Relaxed structures from a DFT study of interstitial Ar in TiO2 (I41/amd)

They can include metastable forms and reference structures, such as a clean host or a free molecule. Learned potentials proposed many of the starting structures, and made any amorphous part.

A periodic cell (ArO96Ti48, charge +1, atomic moments summing to 0.9 μB), relaxed in r2SCAN:
145
Lattice="0 -7.5551 9.58 0 7.5551 9.58 -11.3326 -7.5551 0" pbc="T T T"
O -3.783 -2.831 0.809
Ti -7.542 -4.72 1.191
Ti -0.002 -0.94 1.211
O -5.657 -4.728 1.62
O -1.893 -0.968 1.626
O -11.329 -8.516 3.197
O -3.776 -4.761 3.207
O -7.552 -4.647 3.184
O -3.777 -0.898 3.207
Ti -9.444 -8.491 3.598
Ti -9.396 -4.718 3.595
Ti -5.652 -4.707 3.61
Ti -5.657 -0.961 3.607
Ti -1.889 -0.99 3.599
O -9.383 -6.61 4.015
O -5.827 -6.572 4.026
O -5.64 -2.832 4.02
O -1.9 -2.829 4.032
O -1.792 0.898 4.016
O -1.95 2.875 5.519
O -9.477 -8.495 5.589
O -9.411 -4.711 5.579
O -5.636 -4.715 5.604
O -1.904 -4.716 5.61
O -5.631 -0.946 5.602
O -1.908 -0.937 5.609
Ti -9.459 -10.383 5.985
Ti -9.444 -6.606 5.986
Ti -5.682 -6.605 5.996
Ti -9.412 -2.828 5.988
Ti -5.643 -2.831 6.02
Ti -5.681 0.94 5.996
Ti -1.903 0.942 6.029
Ti -1.905 -2.828 6.051
O -7.559 -6.63 6.408
O -3.785 -6.606 6.389
O -11.298 -2.826 6.439
O -7.54 -2.828 6.397
O -3.774 -2.831 6.441
O -0.009 -2.828 6.41
O -3.783 0.959 6.389
O -0.002 0.993 6.393
O -9.444 -10.387 7.975
O -9.447 -6.611 7.983
O -5.672 -6.62 7.982
O -1.89 -6.629 7.973
O -9.422 -2.835 7.985
O -5.66 -2.834 8.006
O -1.885 -2.831 8.012
O -5.671 0.951 7.981
O -1.889 0.967 7.973
O -1.866 4.725 7.99
Ti -11.321 -10.389 8.391
Ti -7.563 -10.393 8.389
Ti -11.321 -6.595 8.382
Ti -7.559 -6.615 8.393
Ti -3.793 -6.616 8.38
Ti -11.278 -2.834 8.424
Ti -7.538 -2.836 8.399
Ti -7.56 0.943 8.392
Ti -3.792 0.952 8.381
Ti -3.777 -2.832 8.452
O -7.561 -8.503 8.792
O -3.782 -8.509 8.791
O -11.322 -4.718 8.8
O -7.554 -4.729 8.786
O -3.772 -4.734 8.797
O -0.002 -4.729 8.787
O -11.319 -0.948 8.801
O -7.553 -0.941 8.785
O -3.772 -0.932 8.794
O -0.001 -0.937 8.787
O -3.782 2.844 8.793
O -3.756 -6.633 10.346
O -3.754 0.966 10.347
O -11.299 -10.389 10.377
O -7.526 -10.391 10.363
O -7.546 -6.617 10.378
O -0.035 -6.613 10.367
O -11.323 -2.833 10.391
O -7.61 -2.835 10.367
O -3.779 -2.832 10.415
O -7.547 0.947 10.377
O -0.034 0.947 10.366
Ti -11.311 -12.282 10.755
Ti -11.306 -8.497 10.753
Ti -7.544 -8.508 10.769
Ti -3.781 -8.51 10.782
Ti -3.8 -4.773 10.793
Ti -7.57 -4.726 10.769
Ti -7.571 -0.949 10.768
Ti -3.799 -0.895 10.794
Ti -3.78 2.846 10.779
Ti -0.002 2.829 10.791
O -9.431 -12.261 11.173
O -9.429 -8.514 11.172
O -5.659 -8.495 11.199
O -9.458 -4.743 11.185
O -5.684 -4.663 11.16
O -1.878 -4.634 11.235
O -5.683 -1.001 11.161
O -1.875 -1.028 11.234
O -9.458 -0.923 11.184
O -1.892 2.857 11.206
O -11.279 -12.484 12.743
O -11.276 -8.279 12.741
O -3.838 -5.146 12.696
O -7.569 -4.751 12.746
O -7.57 -0.91 12.745
O -3.83 -0.535 12.7
O -7.553 -8.572 12.763
O -11.329 -4.698 12.777
Ti -9.395 -8.487 13.178
Ti -1.759 -4.892 13.156
Ti -5.697 -4.798 13.157
Ti -9.442 -4.716 13.178
Ti -5.699 -0.873 13.156
Ti -1.76 -0.779 13.151
Ti -1.886 2.879 13.18
Ar -3.326 -2.845 13.339
O -9.553 -10.383 13.572
O -9.38 -6.6 13.594
O -5.836 -6.648 13.605
O -9.408 -2.828 13.583
O -5.794 -2.829 13.556
O -1.121 -2.804 13.589
O -1.791 0.996 13.6
O -5.605 -4.719 15.132
O -1.965 -0.969 15.111
O -5.604 -0.942 15.134
O -9.415 -8.499 15.157
O -9.478 -4.717 15.169
Ti -9.444 -6.604 15.566
Ti -5.7 -2.831 15.552
Ti -1.904 0.958 15.606
Ti -1.828 -2.82 15.68
O -7.558 -6.589 15.988
O -7.562 -2.831 15.968
O -3.782 -2.833 16.02
O -0.003 0.903 15.974
O -9.447 -6.609 17.562
O -5.687 -2.832 17.554
Ti -11.323 -6.626 17.961
Ti -3.817 -2.831 17.953
O -7.56 -4.723 18.371

A periodic cell (ArO48Ti24), relaxed in r2SCAN:
73
Lattice="0 0 9.58 -7.5551 7.5551 0 -9.4438 -1.8888 4.79" pbc="T T T"
Ti -7.518 6.635 1.061
Ti -3.801 2.842 1.195
O -5.704 2.847 1.611
O -9.356 6.571 1.583
Ar -7.641 4.718 2.791
O -3.781 2.845 3.144
O -11.286 6.606 3.131
O -7.538 2.331 3.297
O -7.524 7.08 3.289
Ti -5.601 -0.997 3.569
Ti -9.439 2.727 3.611
Ti -5.699 2.69 3.614
Ti -9.393 6.753 3.62
O -9.628 0.907 4.01
O -5.44 0.882 4.014
O -2.069 0.99 3.996
O -13.195 4.696 3.96
O -5.481 4.727 4.018
O -9.726 4.692 4.061
O -9.375 -0.967 5.519
O -13.252 2.819 5.541
O -5.688 -0.989 5.565
O -9.371 2.78 5.59
O -5.698 2.784 5.564
O -9.373 6.644 5.555
Ti -9.48 4.701 5.897
Ti -5.626 4.707 5.9
Ti -9.462 0.905 5.993
Ti -5.636 0.896 5.993
Ti -1.885 0.975 5.993
Ti -13.233 4.686 5.984
O -7.543 4.727 6.217
O -7.545 0.891 6.361
O -3.76 0.939 6.385
O -11.338 0.967 6.375
O -15.134 4.665 6.419
O -11.347 4.693 6.373
O -1.883 0.927 7.937
O -5.642 0.958 7.949
O -9.439 4.736 7.922
O -5.64 4.683 7.881
O -13.203 4.751 7.946
O -9.454 0.819 7.956
Ti -7.562 4.725 8.202
Ti -7.556 0.915 8.309
Ti -3.764 0.947 8.378
Ti -11.367 0.997 8.359
Ti -11.318 4.746 8.352
Ti -15.098 4.798 8.407
O -7.613 2.788 8.684
O -7.554 6.651 8.67
O -7.345 -0.917 8.808
O -11.295 2.845 8.756
O -3.774 2.823 8.771
O -11.299 6.615 8.768
O -7.364 4.723 10.027
O -11.276 0.964 10.348
O -7.538 0.956 10.316
O -11.295 4.725 10.346
O -3.755 0.943 10.364
O -15.118 4.752 10.379
Ti -7.532 2.796 10.631
Ti -7.49 -0.927 10.778
Ti -11.29 2.848 10.773
Ti -11.268 6.605 10.768
O -9.407 -0.893 11.144
O -13.175 2.844 11.131
O -5.615 -0.959 11.168
O -9.368 2.895 11.187
O -11.319 2.749 12.716
O -7.511 -0.863 12.756
Ti -9.411 -0.934 13.09
Ti -13.232 2.807 13.112

A periodic cell (ArO48Ti24, charge +2), relaxed in HSE06:
73
Lattice="0 0 9.58 -7.5551 7.5551 0 -9.4438 -1.8888 4.79" pbc="T T T"
Ti -4.215 2.88 1.173
Ti -7.574 6.556 1.218
O -5.883 2.965 1.615
O -9.492 6.731 1.623
O -3.733 2.826 3.023
O -7.62 2.785 3.181
O -11.38 6.58 3.183
O -7.612 6.552 3.183
Ti -5.706 -1.004 3.603
Ti -9.546 2.801 3.632
Ti -9.491 6.597 3.59
Ti -5.82 2.829 3.663
O -9.426 0.906 4.036
O -5.644 0.935 4.01
O -13.277 4.684 4.039
O -9.546 4.686 4.044
O -5.709 4.692 4.036
O -1.92 0.912 4.058
O -9.17 -1.015 5.559
O -5.719 -0.973 5.561
O -10.21 2.715 5.617
O -13.202 2.794 5.602
O -8.783 2.833 5.565
O -5.772 2.813 5.58
O -9.499 6.58 5.607
Ar -11.392 0.095 5.923
Ti -5.57 0.898 5.943
Ti -9.1 0.856 5.96
Ti -13.264 4.709 6.016
Ti -9.52 4.75 6.007
Ti -5.764 4.73 6.02
Ti -1.88 0.872 6.053
O -3.797 0.926 6.432
O -15.141 4.595 6.434
O -7.597 4.879 6.444
O -7.425 0.839 6.462
O -11.412 4.854 6.454
O -9.589 0.942 7.803
O -9.51 4.605 7.943
O -5.699 0.891 8.008
O -1.917 0.943 8.001
O -13.275 4.714 8.003
O -5.74 4.666 7.997
Ti -3.861 0.911 8.418
Ti -15.155 4.688 8.391
Ti -11.391 4.732 8.395
Ti -7.623 4.721 8.383
Ti -7.534 0.911 8.458
Ti -11.392 0.947 8.595
O -7.64 -0.962 8.803
O -11.404 2.827 8.838
O -7.651 2.795 8.809
O -3.895 2.808 8.821
O -11.29 6.593 8.827
O -7.643 6.586 8.81
O -11.396 0.926 10.405
O -7.61 0.922 10.377
O -4.152 0.904 10.355
O -15.15 4.703 10.36
O -11.389 4.721 10.398
O -7.718 4.707 10.364
Ti -7.568 -0.997 10.781
Ti -7.774 2.824 10.758
Ti -11.474 2.906 10.816
Ti -11.403 6.624 10.8
O -9.474 -0.978 11.207
O -5.722 -1.033 11.21
O -13.307 2.841 11.212
O -9.552 2.817 11.263
O -7.579 -0.979 12.747
O -11.435 2.767 12.753
Ti -9.436 -0.993 13.166
Ti -13.291 2.807 13.192

A periodic cell (ArO48Ti24, charge +1, net moment 1 μB), relaxed in HSE06:
73
Lattice="0 0 9.58 -7.5551 7.5551 0 -9.4438 -1.8888 4.79" pbc="T T T"
Ti -3.791 2.808 1.212
Ti -7.564 6.596 1.157
O -5.665 2.837 1.594
O -9.424 6.577 1.587
O -3.772 2.839 3.144
O -11.275 6.806 3.131
O -7.548 2.804 3.168
O -7.559 6.59 3.175
Ti -5.528 -0.764 3.55
Ti -9.401 2.83 3.589
Ti -5.659 2.897 3.567
Ti -9.395 6.615 3.584
O -1.843 0.949 3.99
O -9.514 0.956 4.024
O -5.572 0.985 3.997
O -9.502 4.714 3.969
O -5.648 4.72 3.998
O -12.461 4.755 4.012
O -5.746 -0.967 5.506
O -9.413 -0.949 5.539
O -5.688 2.818 5.53
O -13.264 2.854 5.483
O -9.479 6.606 5.532
O -9.419 2.842 5.555
Ti -9.457 0.932 5.971
Ti -5.692 0.943 5.999
Ti -1.899 0.934 5.963
Ti -9.436 4.718 5.957
Ti -5.689 4.681 5.995
Ti -13.175 4.728 6.081
O -3.804 0.895 6.385
O -11.34 0.955 6.382
O -7.563 0.959 6.391
O -15.11 4.724 6.449
O -11.323 4.734 6.432
O -7.581 4.793 6.363
O -9.455 0.902 7.942
O -1.906 0.966 7.923
O -5.738 4.304 7.867
O -9.444 4.651 7.936
O -5.673 0.948 7.952
O -13.198 4.706 7.963
Ti -3.779 0.863 8.344
Ti -11.32 0.916 8.364
Ti -7.574 0.919 8.361
Ti -7.574 4.637 8.352
Ti -15.129 4.737 8.401
Ti -11.282 4.677 8.397
O -7.552 -0.948 8.785
O -11.313 2.814 8.791
O -7.684 2.791 8.801
O -3.695 2.766 8.784
O -11.301 6.59 8.786
O -7.668 6.605 8.771
O -11.374 0.936 10.34
O -7.521 0.942 10.332
O -3.81 0.932 10.341
O -7.487 4.709 10.314
O -15.122 4.719 10.377
O -11.305 4.71 10.354
Ti -11.315 2.818 10.748
Ti -7.583 -0.915 10.788
Ti -7.563 2.817 10.752
Ti -11.309 6.605 10.754
O -9.472 -0.984 11.152
O -5.647 -1.019 11.229
O -13.214 2.891 11.227
O -9.431 2.854 11.178
O -7.617 -0.598 12.67
O -11.288 2.646 12.712
Ti -9.475 -0.889 13.144
Ti -13.084 2.617 13.136
Ar -14.631 4.684 13.328

A periodic cell (ArO48Ti24), relaxed in HSE06:
73
Lattice="0 0 9.58 -7.5551 7.5551 0 -9.4438 -1.8888 4.79" pbc="T T T"
Ti -3.75 2.868 1.21
Ti -7.474 6.758 1.209
O -5.623 2.708 1.654
O -1.904 -0.254 1.817
O -7.549 6.481 3.149
O -3.746 2.835 3.183
O -7.526 2.854 3.166
O -11.344 6.483 3.158
Ti -9.433 2.848 3.548
Ti -5.674 -0.974 3.591
Ti -5.65 2.796 3.598
Ti -9.448 6.697 3.576
O -9.454 0.945 4.004
O -5.635 0.916 4.009
O -13.254 4.698 4.002
O -9.433 4.722 3.984
O -5.626 4.696 4.006
O -1.855 0.966 4.094
O -5.666 -0.952 5.558
O -9.299 -0.902 5.552
O -13.272 2.819 5.58
O -9.45 2.84 5.566
O -5.698 2.8 5.563
O -9.46 6.625 5.598
Ti -5.675 0.933 5.988
Ti -1.895 0.945 6.025
Ti -9.432 1.016 5.971
Ti -13.194 4.727 5.959
Ti -5.702 4.693 5.966
Ti -9.447 4.753 5.983
O -11.326 0.929 6.384
O -3.786 0.938 6.425
O -7.544 0.972 6.399
O -11.361 4.723 6.374
O -7.546 4.72 6.379
O -15.109 4.829 6.408
O -9.44 0.885 7.943
O -13.242 4.673 7.923
O -9.452 4.701 7.91
O -5.676 4.723 7.939
O -5.67 0.894 7.966
O -1.889 0.948 7.997
Ti -11.313 0.938 8.384
Ti -7.567 0.919 8.371
Ti -3.787 0.924 8.37
Ti -15.123 4.689 8.392
Ti -11.404 4.668 8.392
Ti -7.512 4.678 8.39
O -7.584 -0.985 8.795
O -11.231 2.803 8.776
O -7.617 2.793 8.768
O -3.753 2.823 8.806
O -11.262 6.594 8.86
O -7.634 6.601 8.863
O -7.51 0.911 10.328
O -3.911 0.968 10.339
O -11.819 4.614 10.267
O -7.122 4.611 10.285
O -11.402 0.937 10.358
O -15.085 4.703 10.361
Ar -9.469 5.071 10.594
Ti -7.562 -0.956 10.765
Ti -11.434 2.802 10.782
Ti -7.46 2.797 10.772
Ti -11.384 6.754 10.8
O -9.439 -0.925 11.203
O -5.678 -0.85 11.209
O -13.269 2.669 11.22
O -9.433 2.656 11.225
O -7.558 -0.999 12.749
O -11.359 2.888 12.733
Ti -9.438 -0.936 13.168
Ti -13.233 2.8 13.165

A periodic cell (ArO48Ti24, charge +2), relaxed in DD-RSH-CAM:
73
Lattice="0 0 9.58 -7.5551 7.5551 0 -9.4438 -1.8888 4.79" pbc="T T T"
Ti -4.215 2.876 1.162
Ti -7.574 6.56 1.22
O -5.88 2.916 1.633
O -9.494 6.717 1.636
O -3.724 2.833 3.005
O -7.627 2.798 3.177
O -11.38 6.584 3.174
O -7.611 6.56 3.174
Ti -5.703 -1.004 3.604
Ti -9.547 2.804 3.631
Ti -9.492 6.596 3.591
Ti -5.832 2.829 3.666
O -9.417 0.906 4.037
O -5.66 0.935 4.027
O -13.274 4.685 4.049
O -5.718 4.691 4.041
O -1.924 0.912 4.07
O -9.544 4.689 4.06
O -9.188 -1.007 5.549
O -5.706 -0.969 5.555
O -10.201 2.712 5.602
O -13.245 2.796 5.588
O -8.785 2.827 5.553
O -5.76 2.816 5.571
O -9.499 6.58 5.602
Ar -11.389 0.111 5.907
Ti -9.098 0.861 5.948
Ti -5.578 0.901 5.952
Ti -13.266 4.715 6.016
Ti -5.759 4.734 6.018
Ti -9.517 4.756 6.011
Ti -1.888 0.874 6.054
O -3.801 0.922 6.443
O -15.145 4.622 6.445
O -7.43 0.838 6.472
O -11.413 4.825 6.462
O -7.598 4.857 6.454
O -9.59 0.94 7.787
O -9.507 4.628 7.941
O -5.693 0.903 8.005
O -1.916 0.937 7.994
O -13.275 4.703 7.991
O -5.737 4.676 7.984
Ti -3.855 0.906 8.42
Ti -15.155 4.688 8.393
Ti -11.39 4.725 8.394
Ti -7.621 4.721 8.385
Ti -7.522 0.911 8.46
Ti -11.388 0.944 8.584
O -7.626 -0.961 8.817
O -7.651 2.797 8.823
O -3.896 2.809 8.827
O -11.313 6.586 8.834
O -7.635 6.582 8.823
O -11.397 2.821 8.853
O -4.126 0.902 10.344
O -11.394 0.925 10.39
O -7.625 0.923 10.366
O -15.151 4.705 10.353
O -11.396 4.72 10.389
O -7.691 4.706 10.36
Ti -7.576 -0.993 10.784
Ti -7.768 2.828 10.765
Ti -11.468 2.904 10.819
Ti -11.41 6.616 10.8
O -9.478 -0.981 11.218
O -5.725 -1.019 11.221
O -13.306 2.838 11.219
O -9.551 2.825 11.272
O -7.579 -0.985 12.741
O -11.434 2.773 12.749
Ti -9.434 -0.998 13.167
Ti -13.293 2.809 13.188

A periodic cell (ArO48Ti24, charge +1, net moment 1 μB), relaxed in DD-RSH-CAM:
73
Lattice="0 0 9.58 -7.5551 7.5551 0 -9.4438 -1.8888 4.79" pbc="T T T"
Ti -3.787 2.805 1.209
Ti -7.57 6.596 1.154
O -5.662 2.836 1.601
O -9.425 6.574 1.6
O -3.773 2.845 3.133
O -11.272 6.796 3.126
O -7.549 2.814 3.154
O -7.557 6.597 3.167
Ti -5.524 -0.756 3.552
Ti -9.401 2.83 3.588
Ti -5.661 2.902 3.563
Ti -9.392 6.619 3.586
O -9.501 0.958 4.03
O -5.583 0.986 3.998
O -1.849 0.952 3.999
O -9.492 4.716 3.985
O -5.652 4.722 4.001
O -12.456 4.759 4.026
O -9.421 -0.95 5.528
O -5.733 -0.967 5.499
O -13.257 2.849 5.479
O -9.426 2.841 5.543
O -5.688 2.815 5.518
O -9.474 6.606 5.525
Ti -9.457 0.932 5.968
Ti -5.688 0.944 5.998
Ti -1.896 0.936 5.961
Ti -9.434 4.718 5.958
Ti -5.691 4.674 5.995
Ti -13.169 4.725 6.084
O -11.339 0.949 6.393
O -3.8 0.903 6.394
O -7.561 0.95 6.397
O -11.317 4.731 6.443
O -7.582 4.781 6.369
O -15.11 4.72 6.456
O -9.455 0.912 7.931
O -5.675 0.933 7.937
O -1.909 0.961 7.916
O -5.743 4.331 7.856
O -9.449 4.655 7.934
O -13.2 4.71 7.955
Ti -3.779 0.863 8.342
Ti -11.318 0.921 8.364
Ti -7.578 0.915 8.36
Ti -7.583 4.633 8.352
Ti -15.133 4.739 8.399
Ti -11.288 4.679 8.398
O -7.557 -0.95 8.791
O -11.319 2.819 8.803
O -7.663 2.789 8.807
O -3.71 2.768 8.786
O -11.303 6.592 8.797
O -7.663 6.606 8.786
O -11.361 0.935 10.327
O -7.535 0.94 10.32
O -3.802 0.932 10.328
O -7.501 4.705 10.305
O -15.115 4.715 10.373
O -11.316 4.709 10.351
Ti -7.583 -0.914 10.788
Ti -11.314 2.812 10.751
Ti -7.562 2.817 10.751
Ti -11.308 6.607 10.757
O -9.473 -0.982 11.159
O -5.644 -0.998 11.236
O -13.211 2.869 11.236
O -9.43 2.851 11.187
O -7.622 -0.62 12.657
O -11.286 2.655 12.708
Ti -9.483 -0.885 13.141
Ti -13.081 2.614 13.138
Ar -14.632 4.686 13.357

A periodic cell (ArO48Ti24), relaxed in DD-RSH-CAM:
73
Lattice="0 0 9.58 -7.5551 7.5551 0 -9.4438 -1.8888 4.79" pbc="T T T"
Ti -3.751 2.866 1.209
Ti -7.471 6.756 1.211
O -5.623 2.72 1.659
O -1.907 -0.276 1.823
O -7.548 6.499 3.141
O -7.527 2.847 3.155
O -3.749 2.833 3.172
O -11.348 6.5 3.154
Ti -5.675 -0.971 3.593
Ti -9.434 2.843 3.55
Ti -5.651 2.798 3.597
Ti -9.448 6.696 3.582
O -9.454 0.944 4.014
O -5.642 0.918 4.02
O -13.25 4.701 4.011
O -9.436 4.723 3.992
O -5.635 4.697 4.015
O -1.86 0.965 4.099
O -5.664 -0.952 5.549
O -9.31 -0.903 5.544
O -13.26 2.822 5.567
O -9.446 2.839 5.554
O -5.692 2.802 5.553
O -9.456 6.623 5.589
Ti -5.674 0.933 5.987
Ti -1.896 0.942 6.022
Ti -9.431 1.011 5.973
Ti -13.195 4.727 5.961
Ti -9.447 4.747 5.984
Ti -5.7 4.693 5.968
O -11.325 0.934 6.396
O -3.784 0.936 6.434
O -7.544 0.967 6.408
O -11.359 4.723 6.387
O -7.546 4.715 6.391
O -15.106 4.82 6.415
O -9.439 0.893 7.935
O -13.243 4.676 7.915
O -9.451 4.699 7.908
O -5.673 4.72 7.931
O -5.67 0.9 7.954
O -1.89 0.944 7.987
Ti -11.314 0.936 8.382
Ti -7.565 0.919 8.371
Ti -3.788 0.927 8.372
Ti -15.12 4.691 8.392
Ti -11.405 4.669 8.392
Ti -7.509 4.676 8.389
O -7.58 -0.983 8.806
O -11.248 2.799 8.784
O -7.607 2.79 8.778
O -3.756 2.825 8.815
O -11.276 6.596 8.87
O -7.621 6.602 8.87
O -11.397 0.935 10.35
O -7.513 0.91 10.321
O -3.9 0.972 10.332
O -11.799 4.612 10.259
O -7.135 4.61 10.275
O -15.093 4.703 10.351
Ar -9.467 5.074 10.585
Ti -7.564 -0.957 10.766
Ti -11.436 2.795 10.779
Ti -7.459 2.791 10.771
Ti -11.388 6.757 10.803
O -9.441 -0.929 11.213
O -5.679 -0.859 11.216
O -13.269 2.685 11.226
O -9.432 2.668 11.232
O -7.559 -0.993 12.739
O -11.359 2.877 12.723
Ti -9.439 -0.937 13.168
Ti -13.232 2.803 13.166

A periodic cell (ArO48Ti24, charge +1, net moment 1 μB), relaxed in DD-RSH-CAM:
73
Lattice="0 0 9.58 -7.5551 7.5551 0 -9.4438 -1.8888 4.79" pbc="T T T"
Ti -3.783 2.879 1.188
Ti -7.364 6.756 1.154
O -1.857 -0.186 1.626
O -5.657 2.778 1.636
O -3.77 2.849 3.144
O -7.557 2.854 3.133
O -7.573 6.547 3.101
O -11.316 6.58 3.081
Ti -9.456 2.82 3.549
Ti -5.692 -0.955 3.612
Ti -5.676 2.821 3.577
Ti -9.438 6.659 3.686
O -5.663 0.939 3.997
O -9.477 0.966 3.99
O -1.881 0.952 4.044
O -13.222 4.724 3.998
O -5.658 4.713 4.003
O -9.445 4.722 4.06
O -9.259 -0.885 5.518
O -5.656 -0.937 5.533
O -5.699 2.823 5.541
O -13.243 2.842 5.551
O -9.458 2.828 5.564
O -9.455 6.635 5.555
Ti -9.437 0.994 5.978
Ti -5.692 0.959 5.967
Ti -1.932 0.993 6
Ti -13.154 4.731 5.959
Ti -9.431 4.696 6.001
Ti -5.698 4.702 5.965
O -11.341 0.893 6.379
O -7.549 0.983 6.395
O -3.794 0.96 6.407
O -11.337 4.734 6.399
O -7.563 4.719 6.398
O -15.071 4.808 6.398
O -9.446 0.908 7.916
O -5.672 0.917 7.932
O -1.898 0.966 7.95
O -13.232 4.699 7.916
O -5.673 4.742 7.925
O -9.447 4.715 7.974
Ti -11.334 0.947 8.349
Ti -7.563 0.934 8.355
Ti -3.791 0.963 8.355
Ti -15.106 4.695 8.399
Ti -11.372 4.693 8.398
Ti -7.528 4.692 8.399
O -7.592 -0.97 8.791
O -11.276 2.798 8.762
O -7.589 2.799 8.764
O -3.761 2.848 8.789
O -11.296 6.622 8.839
O -7.607 6.635 8.839
O -11.402 0.944 10.327
O -7.536 0.926 10.312
O -3.958 0.994 10.313
O -11.717 4.647 10.256
O -15.121 4.716 10.336
O -7.237 4.656 10.267
Ti -7.635 -0.944 10.738
Ti -4.001 -0.798 10.738
Ti -11.425 2.806 10.747
Ti -7.501 2.796 10.744
Ar -9.481 5.2 10.966
O -9.463 -0.911 11.19
O -5.732 -0.873 11.187
O -13.267 2.728 11.203
O -9.453 2.724 11.183
O -7.565 -0.965 12.725
O -11.349 2.889 12.698
Ti -9.448 -0.92 13.15
Ti -13.237 2.826 13.147
